Relaxed structures: K3TiTa2O9

One point defect at a time was put into K3TiTa2O9: O vacancy (next to 1 Ta and 1 Ti); Ta vacancy; O interstitial. The perfect cell has 30 atoms. Its lattice was held, and the atoms relaxed.

K3TiTa2O9 (P-3m1), relaxed in r2SCAN:
{"group": "P-3m1", "cell": {"a": 5.616, "c": 6.88}, "sites": [["K", "1a", 0, 0, 0], ["K", "2d", "1/3", "2/3", 0.3342], ["O", "3e", 0, 0.5, 0], ["O", "6i", 0.1659, 0.3318, 0.6655], ["Ta", "2d", "1/3", "2/3", 0.8267], ["Ti", "1b", 0, 0, 0.5]]}

K3TiTa2O9 (P-3m1), relaxed in PBEsol:
{"group": "P-3m1", "cell": {"a": 5.605, "c": 6.867}, "sites": [["K", "1a", 0, 0, 0], ["K", "2d", "1/3", "2/3", 0.6658], ["O", "3e", 0, 0.5, 0], ["O", "6i", 0.1656, 0.3313, 0.3348], ["Ta", "2d", "1/3", "2/3", 0.1734], ["Ti", "1b", 0, 0, 0.5]]}

K3TiTa2O9 (P-3m1), relaxed in r2SCAN+rVV10:
{"group": "P-3m1", "cell": {"a": 5.602, "c": 6.863}, "sites": [["K", "1a", 0, 0, 0], ["K", "2d", "1/3", "2/3", 0.3341], ["O", "3e", 0, 0.5, 0], ["O", "6i", 0.1658, 0.3315, 0.6654], ["Ta", "2d", "1/3", "2/3", 0.8266], ["Ti", "1b", 0, 0, 0.5]]}

A neutral O vacancy (next to 1 Ta and 1 Ti) in K3TiTa2O9 (P-3m1), 30-atom cell, relaxed in r2SCAN:
29
Lattice="5.6158 0 0 -2.8079 4.8634 0 0 0 13.7597" pbc="T T T"
O 1.34 2.469 0.054
Ta 2.684 1.693 1.145
O 4.185 0.826 2.244
K -0.057 3.275 2.268
O 1.41 0.777 2.367
O 2.84 3.254 2.367
Ti 5.398 0.126 3.271
O -0.006 1.628 4.545
O 1.395 4.055 4.545
K 2.832 1.607 4.579
Ta 0.207 3.123 5.858
O -1.388 2.463 6.757
O -0.019 4.834 6.757
O 1.483 2.386 6.9
K -2.738 4.823 6.957
Ta 2.896 1.57 8.184
O 4.323 0.746 9.112
O 1.491 0.776 9.171
K 0.041 3.219 9.232
O 2.881 3.184 9.171
Ti 5.6 0.009 10.413
O -0.006 1.614 11.462
K 2.777 1.639 11.48
O -1.421 4.062 11.459
O 1.407 4.061 11.462
Ta -0.078 3.287 12.575
K 5.556 0.035 13.731
O 2.762 0.032 13.757
O 4.161 2.456 13.757

A neutral O vacancy (next to 1 Ta and 1 Ti) in K3TiTa2O9 (P-3m1), 30-atom cell, relaxed in PBEsol:
29
Lattice="5.605 0 0 -2.8025 4.854 0 0 0 13.7333" pbc="T T T"
O 2.748 0.04 0.002
O 4.142 2.454 0.002
O 1.324 2.471 0.065
Ta 2.694 1.68 1.129
O 4.177 0.824 2.242
K -0.054 3.267 2.257
O 1.403 0.775 2.378
O 2.832 3.251 2.378
Ti 5.402 0.117 3.252
O -0.014 1.628 4.551
K 2.829 1.603 4.565
O 1.385 4.052 4.551
Ta 0.204 3.118 5.837
O -1.404 2.465 6.758
O -0.034 4.838 6.758
O 1.47 2.387 6.897
K -2.736 4.816 6.942
Ta 2.899 1.562 8.15
O 4.311 0.747 9.094
O 1.476 0.775 9.162
K 0.048 3.209 9.211
O 2.869 3.189 9.162
Ti -2.78 4.841 10.361
O -0.007 1.617 11.441
O -1.427 4.06 11.437
O 1.399 4.052 11.441
K 2.789 1.626 11.451
Ta -0.05 3.265 12.531
K 5.553 0.03 13.692

A neutral O vacancy (next to 1 Ta and 1 Ti) in K3TiTa2O9 (P-3m1), 30-atom cell, relaxed in r2SCAN+rVV10:
29
Lattice="5.6019 0 0 -2.801 4.8514 0 0 0 13.7256" pbc="T T T"
O 2.752 0.035 0.001
O 4.147 2.45 0.001
O 1.332 2.465 0.062
Ta 2.693 1.679 1.131
O 4.181 0.82 2.237
K -0.049 3.262 2.261
O 1.41 0.772 2.375
O 2.837 3.245 2.375
Ti 5.4 0.116 3.255
O -0.011 1.626 4.546
O 1.387 4.048 4.546
K 2.824 1.604 4.564
Ta 0.199 3.119 5.837
O -1.406 2.466 6.746
O -0.037 4.836 6.746
O 1.462 2.39 6.896
K -2.742 4.817 6.931
Ta 2.89 1.566 8.152
O 4.305 0.749 9.088
O 1.475 0.775 9.154
K 0.042 3.21 9.204
O 2.867 3.186 9.154
Ti -2.791 4.846 10.364
O -0.005 1.613 11.435
K 2.783 1.627 11.447
O 1.401 4.049 11.435
O -1.42 4.054 11.431
Ta -0.056 3.267 12.529
K 5.552 0.029 13.691

A neutral Ta vacancy in K3TiTa2O9 (P-3m1), 30-atom cell, relaxed in r2SCAN (doubtful: the cell, or its vacuum, may be too small for this result):
29
Lattice="5.6158 0 0 -2.8079 4.8634 0 0 0 13.7597" pbc="T T T"
O -1.392 2.438 0.023
O 1.392 2.438 0.023
O 0 4.85 0.023
Ta 2.808 1.621 0.956
K 0 3.242 2.229
O 1.439 0.831 2.319
O 4.177 0.831 2.319
O 2.808 3.202 2.319
Ti 0 0 2.943
K 2.808 1.621 4.676
O 0 0.956 4.834
O -1.98 4.385 4.834
O 1.98 4.385 4.834
O 2.808 0.085 6.879
O 1.477 2.389 6.879
O 4.138 2.389 6.879
K 0 0 7.166
Ta 2.808 1.621 8.028
K 0 3.242 9.018
O 1.388 0.801 9.243
O 4.228 0.801 9.243
O 2.808 3.261 9.243
Ti 0 0 10.237
K 2.808 1.621 11.38
O 0 1.614 11.479
O -1.41 4.056 11.479
O 1.41 4.056 11.479
Ta 0 3.242 12.415
K 0 0 13.569

A neutral Ta vacancy in K3TiTa2O9 (P-3m1), 30-atom cell, relaxed in PBEsol (doubtful: the cell, or its vacuum, may be too small for this result):
29
Lattice="5.605 0 0 -2.8025 4.854 0 0 0 13.7333" pbc="T T T"
O -1.387 2.435 0.023
O 1.387 2.435 0.023
O 0 4.838 0.023
Ta 2.802 1.618 0.966
K 0 3.236 2.207
O 1.437 0.83 2.324
O 4.168 0.83 2.324
O 2.802 3.195 2.324
Ti 0 0 2.961
K 2.802 1.618 4.666
O 0 0.956 4.845
O -1.975 4.376 4.845
O 1.975 4.376 4.845
O 2.802 0.079 6.849
O 1.47 2.388 6.849
O 4.135 2.388 6.849
K 0 0 7.161
Ta 2.802 1.618 8
K 0 3.236 8.989
O 1.386 0.8 9.219
O 4.219 0.8 9.219
O 2.802 3.253 9.219
Ti 0 0 10.216
K 2.802 1.618 11.35
O 0 1.607 11.452
O -1.411 4.051 11.452
O 1.411 4.051 11.452
Ta 0 3.236 12.395
K 0 0 13.541

A neutral Ta vacancy in K3TiTa2O9 (P-3m1), 30-atom cell, relaxed in r2SCAN+rVV10 (doubtful: the cell, or its vacuum, may be too small for this result):
29
Lattice="5.6019 0 0 -2.801 4.8514 0 0 0 13.7256" pbc="T T T"
O -1.387 2.434 0.023
O 1.387 2.434 0.023
O 0 4.835 0.023
Ta 2.801 1.617 0.957
K 0 3.234 2.237
O 1.437 0.83 2.318
O 4.165 0.83 2.318
O 2.801 3.192 2.318
Ti 0 0 2.946
K 2.801 1.617 4.657
O 0 0.959 4.83
O -1.97 4.372 4.83
O 1.97 4.372 4.83
O 2.801 0.079 6.849
O 1.469 2.386 6.849
O 4.133 2.386 6.849
K 0 0 7.152
Ta 2.801 1.617 7.999
K 0 3.234 8.994
O 1.386 0.8 9.215
O 4.216 0.8 9.215
O 2.801 3.251 9.215
Ti 0 0 10.213
O 0 1.607 11.448
K 2.801 1.617 11.351
O -1.409 4.048 11.448
O 1.409 4.048 11.448
Ta 0 3.234 12.386
K 0 0 13.542

A neutral O interstitial in K3TiTa2O9 (P-3m1), 30-atom cell, relaxed in r2SCAN:
31
Lattice="5.6158 0 0 -2.8079 4.8634 0 0 0 13.7597" pbc="T T T"
Ta 2.887 1.575 1.151
O 1.445 0.78 2.223
O 4.273 0.775 2.227
K 0.053 3.212 2.212
O 2.855 3.222 2.223
Ti -2.777 4.846 3.28
K 2.801 1.625 4.434
O -0.013 1.642 4.478
O -1.447 4.078 4.479
O 1.38 4.054 4.478
Ta -0.052 3.272 5.476
K 5.608 0.005 6.549
O 2.769 0.049 6.783
O 4.149 2.441 6.783
O 1.267 2.511 6.82
Ta 2.645 1.715 7.761
O 4.88 0.425 8.843
O 1.481 0.792 9.136
K 0.008 3.237 9.115
O 2.863 3.185 9.136
O 3.835 1.028 9.355
Ti -2.589 4.737 10.528
O 0.116 1.53 11.437
O -1.236 3.956 11.407
O 1.541 3.998 11.437
K 2.876 1.582 11.548
Ta 0.136 3.164 12.607
O -1.312 2.386 13.71
O 1.501 2.376 13.711
O 0.086 4.807 13.71
K -2.716 4.81 13.757

A neutral O interstitial in K3TiTa2O9 (P-3m1), 30-atom cell, relaxed in PBEsol:
31
Lattice="5.605 0 0 -2.8025 4.854 0 0 0 13.7333" pbc="T T T"
K -2.712 4.802 -0.001
Ta 2.878 1.574 1.149
O 1.441 0.778 2.222
O 4.267 0.773 2.224
K 0.051 3.207 2.209
O 2.849 3.217 2.222
Ti -2.777 4.839 3.28
K 2.794 1.623 4.426
O -0.012 1.634 4.468
O 1.381 4.047 4.468
O -1.448 4.072 4.47
Ta -0.054 3.267 5.472
K 5.596 0.005 6.527
O 2.763 0.047 6.768
O 4.144 2.437 6.768
O 1.26 2.509 6.813
Ta 2.64 1.712 7.756
O 4.877 0.42 8.814
O 1.479 0.787 9.121
K 0.006 3.233 9.097
O 2.86 3.179 9.121
O 3.834 1.022 9.345
Ti -2.585 4.728 10.5
O 0.119 1.526 11.414
O -1.231 3.947 11.375
O 1.541 3.988 11.414
K 2.87 1.579 11.529
Ta 0.134 3.159 12.577
O -1.312 2.381 13.683
O 1.498 2.371 13.685
O 0.084 4.799 13.683

A neutral O interstitial in K3TiTa2O9 (P-3m1), 30-atom cell, relaxed in r2SCAN+rVV10:
31
Lattice="5.6019 0 0 -2.801 4.8514 0 0 0 13.7256" pbc="T T T"
Ta 2.876 1.574 1.149
O 1.44 0.778 2.219
O 4.262 0.773 2.222
K 0.05 3.205 2.207
O 2.848 3.215 2.219
Ti -2.775 4.836 3.277
K 2.796 1.62 4.426
O -0.009 1.631 4.468
O 1.384 4.043 4.468
O -1.44 4.065 4.468
Ta -0.049 3.263 5.466
K 0 0 6.534
O 2.77 0.042 6.77
O 4.15 2.432 6.77
O 1.271 2.5 6.803
Ta 2.645 1.707 7.748
O 4.861 0.428 8.809
O 1.475 0.787 9.112
K 0.012 3.228 9.093
O 2.857 3.18 9.112
O 3.824 1.026 9.348
Ti -2.586 4.728 10.492
O 0.111 1.53 11.403
O -1.238 3.949 11.375
O 1.532 3.99 11.403
K 2.862 1.582 11.523
Ta 0.131 3.158 12.571
O -1.313 2.381 13.674
O 1.494 2.372 13.677
K -2.712 4.8 13.72
O 0.083 4.798 13.674
